Computed properties of NiGaS2Br2 (Pmm2)

NiGaS2Br2 was modelled from CrGaS2Br2 (Pmm2; itself made from CrSBr by substitution) by replacing Cr by Ni.

How was it computed?
Structure relaxed by rVV10 in our DFT code. Also run on that structure: r2SCAN+rVV10 (VASP).

Computing times, on virtual CPUs of a shared Intel Xeon (Granite Rapids) server
Method | k-points | One run
rVV10 (our DFT code) | 11×8×5 | 1.8 min on 6 CPUs
r2SCAN+rVV10 (VASP) | 11×8×5 | not given
HSE06 (VASP) | 6×5×3 | not given
One run is the wall time to compute the 6-atom cell from scratch, at fixed geometry with those k-points, plus any analysis of its bands, orbitals and charges, which differs between methods.

The formation energy's elemental references include the Br2 molecule and the S8 molecule. The density of states is a broadened average over interpolated bands, and can be 20% or more from the value at the Fermi level itself. The spins were started parallel, and another order may lie lower. The geometry comes from the rVV10 functional, which tends to make lattice constants too large, by up to about 3%.

Where are the atoms?
The crystal is orthorhombic, Pmm2 (No. 25), with a = 3.512 Å, b = 4.999 Å, c = 7.534 Å. Its sites are S 1d (1/2, 1/2, 0.927), 1a (0, 0, 0.098); Ni 1b (0, 1/2, 0.121); Ga 1c (1/2, 0, 0.880); Br 1a (0, 0, 0.626), 1d (1/2, 1/2, 0.348).

What does the calculation predict?
Property | Method and value
Formation energy (eV/atom) | rVV10 gives −0.632
Spin moment per atom (μB) | rVV10 gives 0.03, r2SCAN+rVV10 gives 0.04
Volume per atom (Å³) | rVV10 gives 22.04
Density of states at E_F (states/eV per atom) | rVV10 gives 0.45, r2SCAN+rVV10 gives 0.37

It has no band gap in rVV10, and the states at the Fermi level are mainly Ni d and S p. With 15×11×7 k-points in place of 11×8×5, rVV10 gives a spin moment per atom of 0.00 μB and a density of states at E_F of 0.50 states/eV per atom. Local-orbital LDA in the program CP2K disagrees on the volume per atom, giving 20.48 Å³.